Relaxed structures: CoNi7Si2Ge2

In CoNi7Si2Ge2, one Si atom in 4 (next to 10 Ni) was replaced by Al or Ga. All runs used one cell of 24 atoms, in which the atoms and the lattice relaxed.

Al substituting for Si (next to 10 Ni) in CoNi7Si2Ge2 (Pm), 1 in 4, relaxed in r2SCAN:
24
Lattice="-5.0102 3.7232 0.0004 5.0102 3.7232 -0.0004 0.0001 -3.7232 -7.151" pbc="T T T"
Ni -1.619 1.862 -6.754
Ni -1.705 -1.862 -6.677
Ge 1.103 -1.862 -6.331
Ge 0.969 1.862 -6.336
Ni -0.28 -0.045 -5.622
Ni -0.28 3.768 -5.622
Ni -2.763 -0.072 -5.039
Ni 2.247 0.072 -5.039
Al -1.518 1.862 -4.371
Si 3.569 1.862 -4.38
Ni -4.158 1.862 -3.986
Ni 0.845 1.862 -3.962
Ni -0.83 -0.043 -3.146
Ni -0.83 3.766 -3.146
Si 1.449 -0.011 -2.771
Si 1.449 3.734 -2.771
Ni -2.291 1.862 -2.068
Ni 2.721 1.862 -2.141
Co 0.264 1.862 -1.519
Co 0.268 5.585 -1.513
Ge -0.996 3.702 -0.824
Ge 4.014 3.744 -0.824
Ni -3.318 3.723 -0.484
Ni 1.692 3.724 -0.484

Al substituting for Si (next to 10 Ni) in CoNi7Si2Ge2 (Pm), 1 in 4, relaxed in PBEsol:
24
Lattice="-4.9848 3.7217 0.0029 4.9848 3.7217 -0.0029 0.0036 -3.7217 -7.1463" pbc="T T T"
Ni -1.681 -1.861 -6.671
Ni -1.613 1.861 -6.743
Ge 1.077 -1.861 -6.34
Ge 0.965 1.861 -6.34
Ni -0.276 -0.038 -5.605
Ni -0.276 3.759 -5.605
Ni -2.749 -0.063 -5.054
Ni 2.236 0.063 -5.057
Al -1.508 1.861 -4.36
Si 3.532 1.861 -4.371
Ni -4.137 1.861 -3.987
Ni 0.858 1.861 -3.964
Ni -0.83 -0.044 -3.14
Ni -0.83 3.766 -3.14
Si 1.455 -0.012 -2.777
Si 1.455 3.734 -2.777
Ni -2.274 1.861 -2.054
Ni 2.711 1.861 -2.121
Co 0.262 1.861 -1.528
Co 0.265 5.583 -1.52
Ge -0.98 3.702 -0.815
Ge 4.005 3.741 -0.818
Ni -3.303 3.721 -0.483
Ni 1.682 3.723 -0.486

Al substituting for Si (next to 10 Ni) in CoNi7Si2Ge2 (Pm), 1 in 4, relaxed in r2SCAN+rVV10:
24
Lattice="-4.9859 3.7147 0.0005 4.9859 3.7147 -0.0005 0.0001 -3.7147 -7.1354" pbc="T T T"
Ni -1.693 -1.857 -6.664
Ni -1.615 1.857 -6.736
Ge 1.087 -1.857 -6.321
Ge 0.962 1.857 -6.324
Ni -0.281 -0.042 -5.606
Ni -0.281 3.757 -5.606
Ni -2.752 -0.067 -5.037
Ni 2.234 0.067 -5.038
Al -1.512 1.857 -4.358
Si 3.54 1.857 -4.367
Ni -4.141 1.857 -3.979
Ni 0.846 1.857 -3.955
Ni -0.828 -0.043 -3.137
Ni -0.828 3.758 -3.137
Si 1.45 -0.012 -2.769
Si 1.45 3.726 -2.769
Ni -2.275 1.857 -2.059
Ni 2.712 1.857 -2.126
Co 0.265 1.857 -1.519
Co 0.268 5.572 -1.512
Ge -0.986 3.695 -0.819
Ge 4 3.735 -0.819
Ni -3.303 3.714 -0.483
Ni 1.683 3.715 -0.483

Al substituting for Si (next to 10 Ni) in CoNi7Si2Ge2 (Pm), 1 in 4, relaxed in HSE06:
24
Lattice="-5.0795 3.6876 -0.0021 5.0795 3.6876 0.0021 -0.0035 -3.6876 -7.1128" pbc="T T T"
Ni -1.67 1.844 -6.728
Ni -1.755 -1.844 -6.646
Ge 1.14 -1.844 -6.284
Ge 1.008 1.844 -6.284
Ni -0.291 -0.047 -5.653
Ni -0.291 3.735 -5.653
Ni -2.804 -0.089 -4.95
Ni 2.275 0.089 -4.948
Al -1.526 1.844 -4.374
Si 3.668 1.844 -4.38
Ni -4.227 1.844 -3.963
Ni 0.798 1.844 -3.932
Ni -0.818 -0.042 -3.14
Ni -0.818 3.73 -3.14
Si 1.418 -0.006 -2.723
Si 1.418 3.693 -2.723
Ni 2.751 1.844 -2.194
Ni -2.325 1.844 -2.106
Co 0.281 1.844 -1.448
Co 0.29 5.531 -1.447
Ge -1.028 3.666 -0.844
Ge 4.052 3.709 -0.842
Ni -3.334 3.686 -0.476
Ni 1.746 3.689 -0.474

Ga substituting for Si (next to 10 Ni) in CoNi7Si2Ge2 (Pm), 1 in 4, relaxed in r2SCAN:
24
Lattice="-5.0337 3.7191 0.005 5.0337 3.7191 -0.005 0.0068 -3.7191 -7.1464" pbc="T T T"
Ni -1.703 -1.86 -6.675
Ni -1.625 1.86 -6.747
Ge 1.109 -1.86 -6.338
Ge 1 1.86 -6.333
Ni -0.267 -0.049 -5.63
Ni -0.267 3.768 -5.63
Ni -2.771 -0.066 -5.019
Ni 2.263 0.066 -5.024
Ga -1.497 1.86 -4.372
Si 3.59 1.86 -4.384
Ni -4.189 1.86 -3.983
Ni 0.862 1.86 -3.961
Ni -0.831 -0.043 -3.142
Ni -0.831 3.763 -3.142
Si 1.436 -0.008 -2.759
Si 1.436 3.727 -2.759
Ni -2.305 1.86 -2.079
Ni 2.732 1.86 -2.145
Co 0.269 1.86 -1.508
Co 0.269 5.579 -1.511
Ge -1.006 3.7 -0.825
Ge 4.028 3.738 -0.83
Ni -3.326 3.716 -0.478
Ni 1.707 3.723 -0.483

Ga substituting for Si (next to 10 Ni) in CoNi7Si2Ge2 (Pm), 1 in 4, relaxed in PBEsol:
24
Lattice="-5.002 3.7187 0.0075 5.002 3.7187 -0.0075 0.0103 -3.7187 -7.1431" pbc="T T T"
Ni -1.678 -1.859 -6.67
Ni -1.614 1.859 -6.738
Ge 1.082 -1.859 -6.346
Ge 0.991 1.859 -6.338
Ni -0.263 -0.041 -5.611
Ni -0.263 3.76 -5.611
Ni -2.754 -0.057 -5.037
Ni 2.248 0.057 -5.044
Ga -1.49 1.859 -4.361
Si 3.547 1.859 -4.374
Ni -4.161 1.859 -3.984
Ni 0.873 1.859 -3.965
Ni -0.832 -0.044 -3.137
Ni -0.832 3.762 -3.137
Si 1.443 -0.009 -2.767
Si 1.443 3.728 -2.767
Ni -2.283 1.859 -2.064
Ni 2.72 1.859 -2.124
Co 0.267 1.859 -1.52
Co 0.266 5.578 -1.52
Ge -0.986 3.701 -0.816
Ge 4.016 3.736 -0.823
Ni -3.308 3.715 -0.478
Ni 1.694 3.722 -0.485

Ga substituting for Si (next to 10 Ni) in CoNi7Si2Ge2 (Pm), 1 in 4, relaxed in r2SCAN+rVV10:
24
Lattice="-5.0067 3.7109 0.0052 5.0067 3.7109 -0.0052 0.0071 -3.7109 -7.1313" pbc="T T T"
Ni -1.69 -1.855 -6.662
Ni -1.619 1.855 -6.73
Ge 1.092 -1.855 -6.327
Ge 0.992 1.855 -6.321
Ni -0.268 -0.046 -5.613
Ni -0.268 3.757 -5.613
Ni -2.758 -0.06 -5.018
Ni 2.248 0.06 -5.024
Ga -1.491 1.855 -4.36
Si 3.559 1.855 -4.371
Ni -4.169 1.855 -3.976
Ni 0.863 1.855 -3.954
Ni -0.83 -0.043 -3.134
Ni -0.83 3.754 -3.134
Si 1.437 -0.008 -2.757
Si 1.437 3.719 -2.757
Ni -2.287 1.855 -2.069
Ni 2.722 1.855 -2.13
Co 0.269 1.855 -1.51
Co 0.269 5.566 -1.511
Ge -0.995 3.693 -0.82
Ge 4.012 3.729 -0.825
Ni -3.31 3.707 -0.477
Ni 1.697 3.714 -0.482

Ga substituting for Si (next to 10 Ni) in CoNi7Si2Ge2 (Pm), 1 in 4, relaxed in HSE06:
24
Lattice="-5.1105 3.6822 -0.0001 5.1105 3.6822 0.0001 -0.0004 -3.6822 -7.1087" pbc="T T T"
Ni -1.684 1.841 -6.73
Ni -1.761 -1.841 -6.643
Ge 1.149 -1.841 -6.287
Ge 1.037 1.841 -6.278
Ni -0.28 -0.051 -5.663
Ni -0.28 3.733 -5.663
Ni -2.822 -0.091 -4.932
Ni 2.289 0.091 -4.932
Ga -1.521 1.841 -4.374
Si 3.699 1.841 -4.382
Ni -4.264 1.841 -3.963
Ni 0.81 1.841 -3.929
Ni -0.816 -0.045 -3.133
Ni -0.816 3.728 -3.133
Si 1.411 -0.004 -2.713
Si 1.411 3.686 -2.713
Ni 2.762 1.841 -2.203
Ni -2.346 1.841 -2.112
Co 0.283 1.841 -1.438
Co 0.293 5.523 -1.444
Ge -1.042 3.662 -0.846
Ge 4.069 3.702 -0.845
Ni -3.348 3.678 -0.474
Ni 1.762 3.686 -0.474
